Computed properties of Ag4Si2TeSSe4 (Pmc21)

Ag4Si2TeSSe4 was built from Ag2SnSSe2 (Cmc21) by replacing Sn by Si, then making a 2 + 2 superlattice of S and Te (010) planes (on the ordered crystal's own axes).

How was it computed?
VASP relaxed the cell in HSE06, with PBE PAW potentials (Si, S, Se, Ag, Te_GW), a 450 eV cutoff, Gaussian smearing of 0.02 eV, 25% exact exchange screened at 0.2 1/Å, and energies, forces and stresses corrected to twice the k-points along each axis by r2SCAN's change. A copy was also relaxed with r2SCAN (VASP).

Computing times, on virtual CPUs of a shared Intel Xeon server
Method | k-points | One run
HSE06 (VASP) | 2×2×1 | 7 min on 12 CPUs
r2SCAN (VASP) | 3×3×2 | 6.3 min on 4 CPUs
mBEEF (VASP) | 3×3×2 | 8.4 min on 2 CPUs
B3PW91 (VASP) | 2×2×1 | 3.5 min on 12 CPUs
One run is the wall time to compute the 24-atom cell from scratch, at fixed geometry with those k-points, plus any analysis of its bands, orbitals and charges, which differs between methods. Semilocal runs correct the energies, forces and stresses of HSE06 (VASP) for a coarse k-mesh, and a single run's time leaves them out.

Spin-orbit coupling is left out of the properties listed below, though the crystal holds Te. The formation energy's elemental references include the S8 molecule. Optical values are for the mean permittivity over polarisations, from direct transitions, broadened by 0.1 eV or more, and lack excitons, local fields and phonons. They have a k-mesh of their own (4×4×4), which can leave them a few per cent off. For HSE06 they come from its own bands, often on a coarser mesh. The onset of absorption is not the band gap. In tests on known crystals, it was typically 23% too low in PBEsol and 8% too low in r2SCAN, but 9% too high with the hybrid HSE06. The HSE06 k-mesh is coarse, which can put its gap about 0.1 eV off.

Where are the atoms?
data_Ag4Si2TeSSe4
_symmetry_space_group_name_H-M 'Pmc21'
_symmetry_Int_Tables_number 26
_cell_length_a 12.406
_cell_length_b 7.323
_cell_length_c 6.692
_cell_angle_alpha 90
_cell_angle_beta 90
_cell_angle_gamma 90
loop_
_atom_site_label
_atom_site_fract_x
_atom_site_fract_y
_atom_site_fract_z
Te1 0 0.343 0.1477
S1 0.5 0.1213 0.6828
Se1 0.1586 0.2008 0.6061
Se2 0.351 0.3021 0.1068
Ag1 0.1683 0.1403 0.9926
Ag2 0.3585 0.6554 0.0018
Si1 0 0.6706 0.029
Si2 0.5 0.1469 0.0312

What does the calculation predict?
Property | Method and value
Band gap (eV) | HSE06 gives 1.38, r2SCAN gives 0.73
Formation energy (eV/atom) | HSE06 gives −0.331, r2SCAN gives −0.285
Volume per atom (Å³) | HSE06 gives 25.33, r2SCAN gives 24.97
Onset of strong absorption (10 per μm), in eV | HSE06 gives 2.81, r2SCAN gives 2.23

In HSE06 the gap is indirect. PBEsol in the program VASP disagrees on the band gap, giving 0.28 eV.